Relaxed structures: TiV2Sn

One point defect at a time was put into TiV2Sn: Ti vacancy; V-on-Ti antisite; Sn-on-Ti antisite. The perfect cell has 32 atoms. Its lattice was held, and the atoms relaxed.

TiV2Sn (P42/mmc), relaxed in r2SCAN+D3(BJ)+SOC:
{"group": "P4_2/mmc", "cell": {"a": 5.046, "c": 4.895}, "sites": [["Sn", "2c", 0, 0.5, 0], ["Ti", "2e", 0, 0, 0.25], ["V", "4k", 0.263, 0.5, 0.5]]}

A neutral Ti vacancy in TiV2Sn (P42/mmc), 32-atom cell, relaxed in r2SCAN:
{"group": "I-4m2", "cell": {"a": 10.164, "c": 9.845}, "sites": [["Sn", "8i", 0, 0.2434, 0.1271], ["Sn", "8i", 0, 0.2513, 0.6146], ["Ti", "2a", 0, 0, 0], ["Ti", "2c", 0, 0.5, 0.25], ["Ti", "2d", 0, 0.5, 0.75], ["Ti", "4e", 0, 0, 0.2766], ["Ti", "4f", 0, 0.5, 0.009], ["V", "16j", 0.1243, 0.2482, 0.8706], ["V", "16j", 0.1394, 0.2554, 0.3689]]}

A neutral Ti vacancy in TiV2Sn (P42/mmc), 32-atom cell, relaxed in PBEsol:
{"group": "I-4m2", "cell": {"a": 10.13, "c": 9.688}, "sites": [["Sn", "8i", 0, 0.2435, 0.1272], ["Sn", "8i", 0, 0.2506, 0.6152], ["Ti", "2a", 0, 0, 0], ["Ti", "2c", 0, 0.5, 0.25], ["Ti", "2d", 0, 0.5, 0.75], ["Ti", "4e", 0, 0, 0.2769], ["Ti", "4f", 0, 0.5, 0.0063], ["V", "16j", 0.1267, 0.2485, 0.871], ["V", "16j", 0.1411, 0.2557, 0.3695]]}

A neutral Ti vacancy in TiV2Sn (P42/mmc), 32-atom cell, relaxed in r2SCAN+D3(BJ)+SOC:
{"group": "I-4m2", "cell": {"a": 10.092, "c": 9.791}, "sites": [["Sn", "8i", 0, 0.2433, 0.1274], ["Sn", "8i", 0, 0.2512, 0.6149], ["Ti", "2a", 0, 0, 0], ["Ti", "2c", 0, 0.5, 0.25], ["Ti", "2d", 0, 0.5, 0.75], ["Ti", "4e", 0, 0, 0.2776], ["Ti", "4f", 0, 0.5, 0.0088], ["V", "16j", 0.1239, 0.2483, 0.8709], ["V", "16j", 0.1386, 0.2552, 0.3696]]}

A neutral V-on-Ti antisite in TiV2Sn (P42/mmc), 32-atom cell, relaxed in r2SCAN:
{"group": "I-4m2", "cell": {"a": 10.164, "c": 9.845}, "sites": [["Sn", "8i", 0, 0.2466, 0.1278], ["Sn", "8i", 0, 0.2521, 0.6206], ["Ti", "2a", 0, 0, 0], ["Ti", "2c", 0, 0.5, 0.25], ["Ti", "2d", 0, 0.5, 0.75], ["Ti", "4e", 0, 0, 0.2661], ["Ti", "4f", 0, 0.5, 0.0095], ["V", "2b", 0, 0, 0.5], ["V", "16j", 0.1272, 0.2499, 0.8742], ["V", "16j", 0.1362, 0.2494, 0.3749]]}

A neutral V-on-Ti antisite in TiV2Sn (P42/mmc), 32-atom cell, relaxed in PBEsol:
{"group": "I-4m2", "cell": {"a": 10.13, "c": 9.688}, "sites": [["Sn", "8i", 0, 0.2477, 0.1264], ["Sn", "8i", 0, 0.2507, 0.6219], ["Ti", "2a", 0, 0, 0], ["Ti", "2c", 0, 0.5, 0.25], ["Ti", "2d", 0, 0.5, 0.75], ["Ti", "4e", 0, 0, 0.2627], ["Ti", "4f", 0, 0.5, 0.0045], ["V", "2b", 0, 0, 0.5], ["V", "16j", 0.1322, 0.25, 0.8745], ["V", "16j", 0.1369, 0.2497, 0.3746]]}

A neutral V-on-Ti antisite in TiV2Sn (P42/mmc), 32-atom cell, relaxed in r2SCAN+D3(BJ)+SOC:
{"group": "I-4m2", "cell": {"a": 10.092, "c": 9.791}, "sites": [["Sn", "8i", 0, 0.2467, 0.1277], ["Sn", "8i", 0, 0.252, 0.6209], ["Ti", "2a", 0, 0, 0], ["Ti", "2c", 0, 0.5, 0.25], ["Ti", "2d", 0, 0.5, 0.75], ["Ti", "4e", 0, 0, 0.2656], ["Ti", "4f", 0, 0.5, 0.009], ["V", "2b", 0, 0, 0.5], ["V", "16j", 0.1269, 0.2499, 0.8743], ["V", "16j", 0.1354, 0.2494, 0.375]]}

A neutral Sn-on-Ti antisite in TiV2Sn (P42/mmc), 32-atom cell, relaxed in r2SCAN:
{"group": "I-4m2", "cell": {"a": 10.164, "c": 9.845}, "sites": [["Sn", "2b", 0, 0, 0.5], ["Sn", "8i", 0, 0.2527, 0.1236], ["Sn", "8i", 0, 0.2548, 0.6352], ["Ti", "2a", 0, 0, 0], ["Ti", "2c", 0, 0.5, 0.25], ["Ti", "2d", 0, 0.5, 0.75], ["Ti", "4e", 0, 0, 0.2325], ["Ti", "4f", 0, 0.5, 0.5059], ["V", "16j", 0.1286, 0.2521, 0.3741], ["V", "16j", 0.137, 0.2493, 0.8776]]}

A neutral Sn-on-Ti antisite in TiV2Sn (P42/mmc), 32-atom cell, relaxed in PBEsol:
{"group": "I-4m2", "cell": {"a": 10.13, "c": 9.688}, "sites": [["Sn", "2b", 0, 0, 0.5], ["Sn", "8i", 0, 0.2526, 0.123], ["Sn", "8i", 0, 0.2548, 0.6351], ["Ti", "2a", 0, 0, 0], ["Ti", "2c", 0, 0.5, 0.25], ["Ti", "2d", 0, 0.5, 0.75], ["Ti", "4e", 0, 0, 0.2314], ["Ti", "4f", 0, 0.5, 0.5052], ["V", "16j", 0.1295, 0.2521, 0.3738], ["V", "16j", 0.1389, 0.2495, 0.877]]}

A neutral Sn-on-Ti antisite in TiV2Sn (P42/mmc), 32-atom cell, relaxed in r2SCAN+D3(BJ)+SOC:
{"group": "I-4m2", "cell": {"a": 10.092, "c": 9.791}, "sites": [["Sn", "2b", 0, 0, 0.5], ["Sn", "8i", 0, 0.2527, 0.1235], ["Sn", "8i", 0, 0.2546, 0.6347], ["Ti", "2a", 0, 0, 0], ["Ti", "2c", 0, 0.5, 0.25], ["Ti", "2d", 0, 0.5, 0.75], ["Ti", "4e", 0, 0, 0.2326], ["Ti", "4f", 0, 0.5, 0.5058], ["V", "16j", 0.128, 0.2519, 0.3741], ["V", "16j", 0.1361, 0.2493, 0.8773]]}
